Crystal record: BaMgSe2O7 (Ama2)

BaMgSe2O7 was built from BaMgTe2O7 (Ama2) by replacing Te by Se.

Structure relaxed by r2SCAN in the program VASP. Also run on that structure: the hybrid HSE06@PBE (GPAW). Relaxed separately: PBE (Quantum ESPRESSO).

Computing times, on virtual CPUs of a shared server
Method | k-points | One run
r2SCAN (VASP) | 4×3×3 | not given
r2SCAN (GPAW) | 4×3×3 | 16 min on 8 CPUs
PBE (Quantum ESPRESSO) | 4×3×3 | not given
HSE06@PBE (GPAW) | 2×2×2 | 3.2 min on 6 CPUs
One run is the wall time to compute the 22-atom cell from scratch, at fixed geometry with those k-points, plus any analysis of its bands, orbitals and charges, which differs between methods.

A machine-learned potential finds that this structure, once disturbed, distorts and gains at least 79 meV per atom.

data_BaMgSe2O7
_symmetry_space_group_name_H-M 'Ama2'
_symmetry_Int_Tables_number 40
_cell_length_a 5.341
_cell_length_b 14.908
_cell_length_c 7.238
_cell_angle_alpha 90
_cell_angle_beta 90
_cell_angle_gamma 90
loop_
_atom_site_label
_atom_site_fract_x
_atom_site_fract_y
_atom_site_fract_z
O1 0 0 0.9911
O2 0.75 0.0173 0.32
O3 0.25 0.3632 0.366
O4 0.0011 0.3584 0.0651
O5 0.5147 0.151 0.1738
Mg1 0.25 0.1109 0.3565
Se1 0.25 0.4171 0.1458
Se2 0.75 0.0748 0.1182
Ba1 0.25 0.2065 0.875

Mg has 5 O at 1.93 to 2.07 Å.

Property | Method and value
Band gap (eV) | r2SCAN gives 1.02, HSE06@PBE gives 2.20, PBE gives 0.38
Formation energy (eV/atom) | r2SCAN gives −1.705, PBE gives −1.483
Volume per atom (Å³) | r2SCAN gives 13.10, PBE gives 13.66
Harmonic-mean electron mass (m_e) | r2SCAN gives 0.803

In r2SCAN the gap is direct; the valence edge is mainly O p; the conduction edge is mainly O p and Se s.

At 0 K, the machine-learned potential SevenNet-0+D3(BJ) finds it unstable, with imaginary vibration at the zone centre (down to 166i cm⁻¹).